Relaxed structures: Ge3N4

Films of Ge3N4 with (0001) faces were cut to different thicknesses. Each has the bulk's composition, and bare surfaces. The in-plane lattice was held at the bulk's, and all atoms relaxed.

The (0001) surface of Ge3N4 (P63/m), 4.6 Å film, relaxed in LDA (Quantum ESPRESSO):
21
Lattice="7.9974 0 0 -3.9987 6.926 0 0 0 16.062" pbc="T T F"
N 0 4.617 6.156
N 2.533 0.395 6.421
N 6.389 1.996 6.421
N 3.074 4.535 6.421
Ge -0.114 2.82 6.618
Ge 1.614 5.418 6.618
Ge -1.5 5.614 6.618
Ge 2.463 1.298 8.031
Ge 5.641 1.484 8.031
N 3.999 2.309 8.031
N 1.047 2.545 8.031
Ge 3.892 4.143 8.031
N -2.318 4.747 8.031
N 1.271 6.56 8.031
Ge -0.114 2.82 9.444
Ge 1.614 5.418 9.444
Ge -1.5 5.614 9.444
N 2.533 0.395 9.641
N 6.389 1.996 9.641
N 3.074 4.535 9.641
N 0 4.617 9.906

The (0001) surface of Ge3N4 (P63/m), 6.1 Å film, relaxed in LDA (Quantum ESPRESSO):
28
Lattice="7.9974 0 0 -3.9987 6.926 0 0 0 17.593" pbc="T T F"
N 0 4.617 6.195
N 2.712 0.299 6.412
N 6.382 2.199 6.412
N 2.902 4.428 6.412
Ge -0.055 2.858 6.714
Ge 1.551 5.449 6.714
Ge -1.496 5.545 6.714
Ge 2.507 1.259 7.913
Ge 5.653 1.542 7.913
Ge 3.836 4.125 7.913
N 1.022 2.337 8.058
N 3.999 2.309 8.116
N -2.486 4.873 8.058
N 1.464 6.643 8.058
N 2.535 0.283 9.535
N 6.485 2.053 9.535
N 0 4.617 9.477
N 2.977 4.589 9.535
Ge 0.163 2.801 9.68
Ge -1.655 5.384 9.68
Ge 1.491 5.667 9.68
Ge 5.495 1.381 10.879
Ge 2.448 1.477 10.879
Ge 4.054 4.068 10.879
N 1.097 2.498 11.181
N -2.384 4.727 11.181
N 1.287 6.627 11.181
N 3.999 2.309 11.398

The (0001) surface of Ge3N4 (P63/m), 7.7 Å film, relaxed in LDA (Quantum ESPRESSO):
35
Lattice="7.9974 0 0 -3.9987 6.926 0 0 0 19.124" pbc="T T F"
N 0 4.617 6.176
N 2.65 0.287 6.423
N 6.424 2.152 6.423
N 2.922 4.487 6.423
Ge -0.023 2.845 6.665
Ge -1.523 5.524 6.665
Ge 1.547 5.483 6.665
Ge 2.533 1.231 7.961
Ge 5.665 1.578 7.961
N 3.999 2.309 8.022
N 1.099 2.405 8.02
Ge 3.798 4.117 7.961
N -2.465 4.772 8.02
N 1.366 6.675 8.02
N 2.42 0.284 9.562
N 6.541 1.954 9.562
Ge 0.172 2.78 9.562
N 0 4.617 9.562
N 3.035 4.688 9.562
Ge -1.677 5.388 9.562
Ge 1.506 5.685 9.562
N 3.999 2.309 11.102
N 1.099 2.405 11.104
N -2.465 4.772 11.104
N 1.366 6.675 11.104
Ge 2.533 1.231 11.163
Ge 5.665 1.578 11.163
Ge 3.798 4.117 11.163
Ge -0.023 2.845 12.459
Ge -1.523 5.524 12.459
Ge 1.547 5.483 12.459
N 2.65 0.287 12.701
N 6.424 2.152 12.701
N 2.922 4.487 12.701
N 0 4.617 12.948
